Relaxed structures: Y2Si3

In Y2Si3, every Y atom was replaced by Sc or La. Each began in the structure of Y2Si3, and the atoms and the lattice relaxed within its symmetry.

Y2Si3 (Imm2), relaxed in PBEsol (our DFT code):
{"group": "Imm2", "cell": {"a": 3.849, "b": 3.954, "c": 13.609}, "sites": [["Si", "2a", 0, 0, 0.4042], ["Si", "2a", 0, 0, 0.5747], ["Si", "2b", 0, 0.5, 0.176], ["Y", "2a", 0, 0, 0.0001], ["Y", "2b", 0, 0.5, 0.7451]]}

Y2Si3 (Imm2), relaxed in optB88-vdW (VASP):
{"group": "Imm2", "cell": {"a": 3.869, "b": 4.025, "c": 13.772}, "sites": [["Si", "2a", 0, 0, 0.4049], ["Si", "2a", 0, 0, 0.5741], ["Si", "2b", 0, 0.5, 0.1757], ["Y", "2a", 0, 0, 0.9997], ["Y", "2b", 0, 0.5, 0.7457]]}

Y2Si3 (Imm2), relaxed in rSCAN (VASP):
{"group": "Imm2", "cell": {"a": 3.856, "b": 4.029, "c": 13.755}, "sites": [["Si", "2a", 0, 0, 0.4065], ["Si", "2a", 0, 0, 0.5744], ["Si", "2b", 0, 0.5, 0.1735], ["Y", "2a", 0, 0, 0.0002], ["Y", "2b", 0, 0.5, 0.7456]]}

Y2Si3 (Imm2), relaxed in r2SCAN-L (VASP):
{"group": "Imm2", "cell": {"a": 3.854, "b": 4.022, "c": 13.736}, "sites": [["Si", "2a", 0, 0, 0.4064], ["Si", "2a", 0, 0, 0.5742], ["Si", "2b", 0, 0.5, 0.1737], ["Y", "2a", 0, 0, 0], ["Y", "2b", 0, 0.5, 0.7458]]}

Y2Si3 (Imm2), relaxed in HSE06 (our DFT code):
{"group": "Imm2", "cell": {"a": 3.857, "b": 4.021, "c": 13.716}, "sites": [["Si", "2a", 0, 0, 0.4057], ["Si", "2a", 0, 0, 0.5741], ["Si", "2b", 0, 0.5, 0.1748], ["Y", "2a", 0, 0, 0.9999], ["Y", "2b", 0, 0.5, 0.7456]]}

Y2Si3 (Imm2), relaxed in HISS+SOC (our DFT code):
{"group": "Imm2", "cell": {"a": 3.855, "b": 4.016, "c": 13.698}, "sites": [["Si", "2a", 0, 0, 0.4066], ["Si", "2a", 0, 0, 0.5741], ["Si", "2b", 0, 0.5, 0.1737], ["Y", "2a", 0, 0, 0.9997], ["Y", "2b", 0, 0.5, 0.7459]]}

Y2Si3 (Imm2), relaxed in LDA (CP2K):
{"group": "Imm2", "cell": {"a": 3.812, "b": 3.917, "c": 13.489}, "sites": [["Si", "2a", 0, 0, 0.4042], ["Si", "2a", 0, 0, 0.5747], ["Si", "2b", 0, 0.5, 0.176], ["Y", "2a", 0, 0, 0.9998], ["Y", "2b", 0, 0.5, 0.7454]]}

Sc2Si3 (Imm2), unstable to distortion according to a learned potential, relaxed in r2SCAN (our DFT code):
{"group": "Imm2", "cell": {"a": 3.72, "b": 3.739, "c": 13.072}, "sites": [["Sc", "2a", 0, 0, 0.9985], ["Sc", "2b", 0, 0.5, 0.7566], ["Si", "2a", 0, 0, 0.4256], ["Si", "2a", 0, 0, 0.6012], ["Si", "2b", 0, 0.5, 0.318]]}

Sc2Si3 (Imm2), unstable to distortion according to a learned potential, relaxed in PBEsol (our DFT code):
{"group": "Imm2", "cell": {"a": 3.644, "b": 3.74, "c": 12.861}, "sites": [["Sc", "2a", 0, 0, 0.9997], ["Sc", "2b", 0, 0.5, 0.7569], ["Si", "2a", 0, 0, 0.4251], ["Si", "2a", 0, 0, 0.6044], ["Si", "2b", 0, 0.5, 0.3137]]}

Sc2Si3 (Imm2), unstable to distortion according to a learned potential, relaxed in optB88-vdW (VASP):
{"group": "Imm2", "cell": {"a": 3.719, "b": 3.744, "c": 13.108}, "sites": [["Sc", "2a", 0, 0, 0.9993], ["Sc", "2b", 0, 0.5, 0.7562], ["Si", "2a", 0, 0, 0.426], ["Si", "2a", 0, 0, 0.6024], ["Si", "2b", 0, 0.5, 0.316]]}

Sc2Si3 (Imm2), unstable to distortion according to a learned potential, relaxed in rSCAN (VASP):
{"group": "Imm2", "cell": {"a": 3.716, "b": 3.735, "c": 13.063}, "sites": [["Sc", "2a", 0, 0, 0.9987], ["Sc", "2b", 0, 0.5, 0.7563], ["Si", "2a", 0, 0, 0.4256], ["Si", "2a", 0, 0, 0.601], ["Si", "2b", 0, 0.5, 0.3182]]}

Sc2Si3 (Imm2), unstable to distortion according to a learned potential, relaxed in r2SCAN-L (VASP):
{"group": "Imm2", "cell": {"a": 3.719, "b": 3.729, "c": 13.072}, "sites": [["Sc", "2a", 0, 0, 0.0012], ["Sc", "2b", 0, 0.5, 0.7437], ["Si", "2a", 0, 0, 0.3993], ["Si", "2a", 0, 0, 0.5741], ["Si", "2b", 0, 0.5, 0.1818]]}

Sc2Si3 (Imm2), unstable to distortion according to a learned potential, relaxed in HSE06 (our DFT code):
{"group": "Imm2", "cell": {"a": 3.701, "b": 3.738, "c": 13.029}, "sites": [["Sc", "2a", 0, 0, 0.999], ["Sc", "2b", 0, 0.5, 0.7566], ["Si", "2a", 0, 0, 0.4257], ["Si", "2a", 0, 0, 0.6019], ["Si", "2b", 0, 0.5, 0.3166]]}

Sc2Si3 (Imm2), unstable to distortion according to a learned potential, relaxed in HISS+SOC (our DFT code):
{"group": "Imm2", "cell": {"a": 3.703, "b": 3.723, "c": 13.017}, "sites": [["Sc", "2a", 0, 0, 0.9988], ["Sc", "2b", 0, 0.5, 0.7566], ["Si", "2a", 0, 0, 0.4259], ["Si", "2a", 0, 0, 0.601], ["Si", "2b", 0, 0.5, 0.3176]]}

Sc2Si3 (Imm2), unstable to distortion according to a learned potential, relaxed in LDA (CP2K):
{"group": "Imm2", "cell": {"a": 3.617, "b": 3.7, "c": 12.786}, "sites": [["Sc", "2a", 0, 0, 0.9996], ["Sc", "2b", 0, 0.5, 0.7567], ["Si", "2a", 0, 0, 0.4252], ["Si", "2a", 0, 0, 0.6037], ["Si", "2b", 0, 0.5, 0.3147]]}

La2Si3 (Imm2), relaxed in r2SCAN (our DFT code):
{"group": "Imm2", "cell": {"a": 4.017, "b": 4.349, "c": 14.444}, "sites": [["La", "2a", 0, 0, 0.9968], ["La", "2b", 0, 0.5, 0.7476], ["Si", "2a", 0, 0, 0.414], ["Si", "2a", 0, 0, 0.5754], ["Si", "2b", 0, 0.5, 0.1663]]}

La2Si3 (Imm2), relaxed in PBEsol (our DFT code):
{"group": "Imm2", "cell": {"a": 3.981, "b": 4.254, "c": 14.293}, "sites": [["La", "2a", 0, 0, 0.9973], ["La", "2b", 0, 0.5, 0.747], ["Si", "2a", 0, 0, 0.4121], ["Si", "2a", 0, 0, 0.5755], ["Si", "2b", 0, 0.5, 0.1681]]}

La2Si3 (Imm2), relaxed in optB88-vdW (VASP):
{"group": "Imm2", "cell": {"a": 4.027, "b": 4.325, "c": 14.429}, "sites": [["La", "2a", 0, 0, 0.9968], ["La", "2b", 0, 0.5, 0.7474], ["Si", "2a", 0, 0, 0.4123], ["Si", "2a", 0, 0, 0.5752], ["Si", "2b", 0, 0.5, 0.1684]]}

La2Si3 (Imm2), relaxed in rSCAN (VASP):
{"group": "Imm2", "cell": {"a": 4.008, "b": 4.337, "c": 14.424}, "sites": [["La", "2a", 0, 0, 0.9971], ["La", "2b", 0, 0.5, 0.7474], ["Si", "2a", 0, 0, 0.414], ["Si", "2a", 0, 0, 0.5753], ["Si", "2b", 0, 0.5, 0.1663]]}

La2Si3 (Imm2), relaxed in r2SCAN-L (VASP):
{"group": "Imm2", "cell": {"a": 4.004, "b": 4.333, "c": 14.379}, "sites": [["La", "2a", 0, 0, 0.9973], ["La", "2b", 0, 0.5, 0.7474], ["Si", "2a", 0, 0, 0.4133], ["Si", "2a", 0, 0, 0.5752], ["Si", "2b", 0, 0.5, 0.1669]]}

La2Si3 (Imm2), relaxed in HSE06 (our DFT code):
{"group": "Imm2", "cell": {"a": 4.005, "b": 4.313, "c": 14.399}, "sites": [["La", "2a", 0, 0, 0.9975], ["La", "2b", 0, 0.5, 0.747], ["Si", "2a", 0, 0, 0.4133], ["Si", "2a", 0, 0, 0.5752], ["Si", "2b", 0, 0.5, 0.1672]]}

La2Si3 (Imm2), relaxed in HISS+SOC (our DFT code):
{"group": "Imm2", "cell": {"a": 4.002, "b": 4.32, "c": 14.384}, "sites": [["La", "2a", 0, 0, 0.9974], ["La", "2b", 0, 0.5, 0.7472], ["Si", "2a", 0, 0, 0.414], ["Si", "2a", 0, 0, 0.5751], ["Si", "2b", 0, 0.5, 0.1664]]}

La2Si3 (Imm2), relaxed in LDA (CP2K):
{"group": "Imm2", "cell": {"a": 3.956, "b": 4.256, "c": 14.23}, "sites": [["La", "2a", 0, 0, 0.9974], ["La", "2b", 0, 0.5, 0.7471], ["Si", "2a", 0, 0, 0.4121], ["Si", "2a", 0, 0, 0.5753], ["Si", "2b", 0, 0.5, 0.1681]]}

Sc2Si3 (Imm2), held on the lattice of Y2Si3, relaxed in r2SCAN (our DFT code):
{"group": "Imm2", "cell": {"a": 3.865, "b": 4.035, "c": 13.78}, "sites": [["Sc", "2a", 0, 0, 0.0071], ["Sc", "2b", 0, 0.5, 0.7407], ["Si", "2a", 0, 0, 0.4031], ["Si", "2a", 0, 0, 0.5725], ["Si", "2b", 0, 0.5, 0.1767]]}

Sc2Si3 (Imm2), held on the lattice of Y2Si3, relaxed in PBEsol (our DFT code):
{"group": "Imm2", "cell": {"a": 3.849, "b": 3.954, "c": 13.609}, "sites": [["Sc", "2a", 0, 0, 0.0068], ["Sc", "2b", 0, 0.5, 0.7399], ["Si", "2a", 0, 0, 0.4002], ["Si", "2a", 0, 0, 0.5729], ["Si", "2b", 0, 0.5, 0.1803]]}

Sc2Si3 (Imm2), held on the lattice of Y2Si3, relaxed in optB88-vdW (VASP):
{"group": "Imm2", "cell": {"a": 3.87, "b": 4.025, "c": 13.773}, "sites": [["Sc", "2a", 0, 0, 0.0064], ["Sc", "2b", 0, 0.5, 0.7413], ["Si", "2a", 0, 0, 0.401], ["Si", "2a", 0, 0, 0.572], ["Si", "2b", 0, 0.5, 0.1795]]}

Sc2Si3 (Imm2), held on the lattice of Y2Si3, relaxed in rSCAN (VASP):
{"group": "Imm2", "cell": {"a": 3.856, "b": 4.029, "c": 13.756}, "sites": [["Sc", "2a", 0, 0, 0.0069], ["Sc", "2b", 0, 0.5, 0.7408], ["Si", "2a", 0, 0, 0.4031], ["Si", "2a", 0, 0, 0.5725], ["Si", "2b", 0, 0.5, 0.1768]]}

Sc2Si3 (Imm2), held on the lattice of Y2Si3, relaxed in r2SCAN-L (VASP):
{"group": "Imm2", "cell": {"a": 3.854, "b": 4.022, "c": 13.734}, "sites": [["Sc", "2a", 0, 0, 0.0063], ["Sc", "2b", 0, 0.5, 0.7417], ["Si", "2a", 0, 0, 0.4029], ["Si", "2a", 0, 0, 0.5722], ["Si", "2b", 0, 0.5, 0.1769]]}

Sc2Si3 (Imm2), held on the lattice of Y2Si3, relaxed in HSE06 (our DFT code):
{"group": "Imm2", "cell": {"a": 3.857, "b": 4.021, "c": 13.718}, "sites": [["Sc", "2a", 0, 0, 0.0061], ["Sc", "2b", 0, 0.5, 0.7412], ["Si", "2a", 0, 0, 0.4021], ["Si", "2a", 0, 0, 0.5721], ["Si", "2b", 0, 0.5, 0.1786]]}

Sc2Si3 (Imm2), held on the lattice of Y2Si3, relaxed in HISS+SOC (our DFT code):
{"group": "Imm2", "cell": {"a": 3.855, "b": 4.016, "c": 13.699}, "sites": [["Sc", "2a", 0, 0, 0.006], ["Sc", "2b", 0, 0.5, 0.7417], ["Si", "2a", 0, 0, 0.403], ["Si", "2a", 0, 0, 0.572], ["Si", "2b", 0, 0.5, 0.1775]]}

Sc2Si3 (Imm2), held on the lattice of Y2Si3, relaxed in LDA (CP2K):
{"group": "Imm2", "cell": {"a": 3.813, "b": 3.917, "c": 13.489}, "sites": [["Sc", "2a", 0, 0, 0.0066], ["Sc", "2b", 0, 0.5, 0.7403], ["Si", "2a", 0, 0, 0.4002], ["Si", "2a", 0, 0, 0.5729], ["Si", "2b", 0, 0.5, 0.1801]]}
